Computed properties of Al6NAsSb4 (C2)

The starting structure is that of AlSb (F-43m), with 1/6 of the Sb replaced by As and 1/6 of the Sb replaced by N in one ordered arrangement.

How was it computed?
Our DFT code relaxed the cell in r2SCAN, with our DFT code's soft PAW datasets, plane waves to 500 eV, Gaussian smearing of 0.1 eV. A copy was also relaxed with PBEsol (our DFT code) and the machine-learned potential SevenNet-l3i5+D3(BJ).

Computing times, on virtual CPUs of a shared AMD EPYC server
Method | k-points | One run
r2SCAN (our DFT code) | 6×6×6 | 1.9 min on 2 CPUs
r2SCAN (VASP) | 6×6×6 | not given
PBEsol (our DFT code) | 6×6×6 | 1.8 min on 1 CPU
rMGGAC (VASP) | 6×6×6 | not given
r2SCAN+D3(BJ)-ATM (our DFT code) | 6×6×6 | 1.7 min on 1 CPU
HSE06 (our DFT code) | 2×2×2 | 41 s on 1 CPU
SevenNet-l3i5+D3(BJ) | n/a | under 1 s on 1 CPU
One run is the wall time to compute the 12-atom cell from scratch, at fixed geometry with those k-points, plus any analysis of its bands, orbitals and charges, which differs between methods. Semilocal runs correct the energies, forces and stresses of HSE06 (our DFT code) for a coarse k-mesh, and a single run's time leaves them out.

The density of states is a broadened average over interpolated bands, and can be 20% or more from the value at the Fermi level itself.

Where are the atoms?
data_Al6NAsSb4
_symmetry_space_group_name_H-M 'C2'
_symmetry_Int_Tables_number 5
_cell_length_a 5.783
_cell_length_b 17.16
_cell_length_c 5.794
_cell_angle_alpha 90
_cell_angle_beta 90.04
_cell_angle_gamma 90
loop_
_atom_site_label
_atom_site_fract_x
_atom_site_fract_y
_atom_site_fract_z
N1 0 0.4973 0.5
Al1 0.2645 0.2549 0.24
Al2 0.2985 0.0645 0.6992
Al3 0.2128 0.4307 0.69
As1 0 0.8404 0.5
Sb1 0 0.6552 0
Sb2 0 0.9978 0
Sb3 0 0.3462 0
Sb4 0 0.163 0.5

What does the calculation predict?
Property | Method and value
Formation energy (eV/atom) | r2SCAN gives −0.321, PBEsol gives −0.199, SevenNet-l3i5+D3(BJ) gives −0.193
Bulk modulus (GPa) | PBEsol gives 68, SevenNet-l3i5+D3(BJ) gives 64
Density of states within 0.4 eV of E_F (states/eV per atom) | PBEsol gives 0.17
Shear modulus (GPa) | PBEsol gives 32, SevenNet-l3i5+D3(BJ) gives 22

What is known of its stability?
At 0 K, PBEsol finds no imaginary vibration at the zone centre.